Relaxed structures: MgZn3O4

In MgZn3O4, every Zn atom was replaced by Co, Cu or Cd. Each began in the structure of MgZn3O4, and the atoms and the lattice relaxed within its symmetry.

MgCd3O4 (Cm), relaxed in PBE (VASP):
{"group": "Cm", "cell": {"a": 12.985, "b": 3.553, "c": 6.197, "beta": 118.16}, "sites": [["Cd", "2a", 0.0055, 0, 0.3357], ["Cd", "2a", 0.2519, 0, 0.9203], ["Cd", "2a", 0.4917, 0, 0.8303], ["Mg", "2a", 0.2504, 0.5, 0.4146], ["O", "2a", 0.0587, 0, 0.7287], ["O", "2a", 0.0757, 0.5, 0.2359], ["O", "2a", 0.2956, 0, 0.6059], ["O", "2a", 0.31, 0.5, 0.168]]}
